Relaxed structures: Mn2RuC6N6

One point defect at a time was put into Mn2RuC6N6: N-on-C antisite; H interstitial. The perfect cell has 30 atoms. Its lattice was held, and the atoms relaxed.

Mn2RuC6N6 (P-31m), spin-polarized, relaxed in HSE06:
{"group": "P-31m", "cell": {"a": 6.11, "c": 6.689}, "sites": [["C", "6k", 0, 0.2549, 0.3129], ["Mn", "2c", "1/3", "2/3", 0], ["N", "6k", 0, 0.387, 0.1867], ["Ru", "1b", 0, 0, 0.5]]}

A neutral N-on-C antisite in Mn2RuC6N6 (P-31m), 30-atom cell, spin-polarized, relaxed in HSE06:
30
Lattice="6.11 0 0 -3.055 5.2914 0 0 0 13.3787" pbc="T T T"
Mn 3.071 1.784 0.034
N -1.074 2.097 1.236
N 1.87 3.368 1.163
N 2.293 0.368 1.339
C -0.709 1.384 2.09
C 2.265 4.007 2.057
N -1.304 5.165 2.225
Ru 6.09 0.015 3.371
C 4.542 0.021 4.566
C 0.75 1.354 4.619
C 3.778 3.945 4.631
N 3.733 0.014 5.414
N 1.152 2.063 5.457
N 4.191 3.247 5.472
Mn 3.031 1.744 6.682
Mn -0.024 3.529 6.671
N 4.896 2.017 7.944
N -0.735 5.264 7.919
N 1.828 3.21 7.951
C 5.296 1.318 8.789
C 2.231 3.905 8.797
C -1.539 5.255 8.765
Ru 3.031 5.256 10.037
C 0.805 1.301 11.249
C 3.839 3.915 11.275
C 1.486 5.257 11.315
N 1.261 1.991 12.075
N -1.831 3.23 12.113
N 0.685 5.237 12.168
Mn 0.08 3.4 13.257

A neutral N-on-C antisite in Mn2RuC6N6 (P-31m), 30-atom cell, spin-polarized, relaxed in PBEsol:
30
Lattice="5.8995 0 0 -2.9498 5.1091 0 0 0 13.556" pbc="T T T"
Mn 2.983 1.703 0.056
N 1.847 3.25 1.113
N -1.013 2.111 1.236
N 2.214 0.444 1.306
C -0.707 1.402 2.134
C 2.198 3.876 2.054
N 1.701 0.102 2.275
Ru 5.871 0.036 3.41
C 4.355 0.006 4.617
C 0.698 1.327 4.704
C 3.649 3.8 4.677
N 3.574 0.003 5.51
N 1.093 1.999 5.593
N 4.025 3.128 5.576
Mn 2.915 1.68 6.778
Mn -0.046 3.401 6.778
N 4.712 1.939 8.007
N 1.745 3.08 8.014
N -0.715 5.079 7.971
C 5.095 1.272 8.906
C 2.131 3.743 8.913
C -1.484 5.06 8.87
Ru 2.922 5.054 10.168
C 0.812 1.234 11.404
C 3.72 3.723 11.41
C 1.433 5.044 11.491
N 1.273 1.864 12.294
N -1.755 3.047 12.284
N 0.685 5.005 12.41
Mn 0.116 3.223 13.38

A neutral N-on-C antisite in Mn2RuC6N6 (P-31m), 30-atom cell, spin-polarized, relaxed in r2SCAN:
30
Lattice="6.0226 0 0 -3.0113 5.2157 0 0 0 13.4893" pbc="T T T"
Mn 3.04 1.752 0.035
N 1.867 3.324 1.135
N -1.043 2.109 1.245
N 2.259 0.405 1.336
C -0.701 1.398 2.117
C 2.243 3.948 2.057
N -1.217 5.176 2.289
Ru 5.992 0.021 3.401
C 4.446 0.011 4.593
C 0.728 1.347 4.668
C 3.72 3.873 4.662
N 3.654 0.006 5.467
N 1.127 2.039 5.528
N 4.121 3.189 5.529
Mn 2.978 1.714 6.739
Mn -0.036 3.475 6.731
N 4.812 1.989 7.995
N 1.785 3.145 8.006
N -0.723 5.184 7.967
C -1.512 5.171 8.835
C 5.203 1.305 8.865
C 2.18 3.826 8.876
Ru 2.982 5.171 10.12
C 0.809 1.286 11.332
C 3.795 3.83 11.359
C 1.452 5.171 11.417
N 1.267 1.958 12.179
N -1.79 3.152 12.212
N 0.674 5.148 12.299
Mn 0.095 3.331 13.346

A neutral H interstitial in Mn2RuC6N6 (P-31m), 30-atom cell, spin-polarized, relaxed in HSE06:
31
Lattice="6.11 0 0 -3.055 5.2914 0 0 0 13.3787" pbc="T T T"
Mn 3.107 1.707 0.044
Mn 0.058 3.478 0.052
N -1.138 2.014 1.287
N 1.921 3.187 1.301
N -0.663 5.247 1.263
C -0.737 1.313 2.131
C 2.32 3.898 2.137
C -1.462 5.252 2.116
Ru -3.011 5.257 3.377
C 0.827 1.318 4.623
C -2.229 3.909 4.624
C 1.546 5.26 4.635
N 1.231 2.017 5.467
N -1.825 3.21 5.467
N 0.742 5.261 5.483
Mn 3.094 1.73 6.72
Mn 0.047 3.505 6.717
N -1.118 2.015 7.927
N 1.931 3.203 7.967
N -0.661 5.25 7.992
C -0.687 1.32 8.761
C 2.316 3.915 8.811
C -1.463 5.236 8.846
Ru -3.033 5.28 10.05
H 3.518 0.702 10.399
C 4.253 0.223 11.073
C 0.788 1.317 11.328
C 3.791 3.953 11.369
N 3.931 0.007 12.241
N 1.224 1.992 12.179
N -1.863 3.271 12.204

A neutral H interstitial in Mn2RuC6N6 (P-31m), 30-atom cell, spin-polarized, relaxed in PBEsol:
31
Lattice="5.8995 0 0 -2.9498 5.1091 0 0 0 13.556" pbc="T T T"
N -1.057 1.931 1.212
N 1.949 3.015 1.212
N -0.619 5.085 1.228
C -0.701 1.258 2.116
C 2.279 3.705 2.115
C -1.386 5.064 2.131
Ru -2.908 5.042 3.398
C 0.786 1.253 4.682
C 3.738 3.728 4.68
C 1.461 5.044 4.675
N 1.163 1.917 5.586
N 4.11 3.064 5.585
N 0.7 5.049 5.582
Mn 2.957 1.633 6.818
Mn 0.021 3.355 6.811
N 4.786 1.906 7.984
N 1.829 3.051 8.047
N -0.667 5.037 8.052
C -0.703 1.241 8.873
C 2.183 3.724 8.956
C -1.423 5.013 8.968
Ru 2.937 5.071 10.206
H 3.508 1.155 10.748
C 4.097 0.388 11.297
C 0.773 1.265 11.467
C 3.639 3.811 11.558
N 1.231 1.915 12.35
N -1.78 3.168 12.432
N 3.757 0.109 12.48
Mn 3.003 1.571 13.538
Mn 0.111 3.394 13.545

A neutral H interstitial in Mn2RuC6N6 (P-31m), 30-atom cell, spin-polarized, relaxed in r2SCAN:
31
Lattice="6.0226 0 0 -3.0113 5.2157 0 0 0 13.4893" pbc="T T T"
Mn 3.064 1.653 0.023
Mn 0.072 3.431 0.035
N -1.12 1.982 1.27
N 1.908 3.114 1.28
N -0.642 5.168 1.251
C -0.731 1.297 2.14
C 2.289 3.812 2.144
C -1.422 5.169 2.129
Ru -2.966 5.168 3.397
C 0.82 1.3 4.657
C -2.191 3.826 4.656
C 1.506 5.17 4.664
N 1.211 1.983 5.528
N -1.802 3.143 5.527
N 0.721 5.173 5.538
Mn 3.041 1.689 6.779
Mn 0.04 3.442 6.774
N -1.116 1.974 7.975
N 1.887 3.132 8.028
N -0.652 5.161 8.041
C -0.687 1.294 8.831
C 2.26 3.827 8.9
C -1.433 5.14 8.924
Ru -2.995 5.193 10.139
H 3.487 0.907 10.561
C 4.166 0.302 11.186
C 0.788 1.306 11.41
C 3.735 3.886 11.476
N 1.228 1.969 12.279
N -1.822 3.222 12.329
N 3.871 0.05 12.361
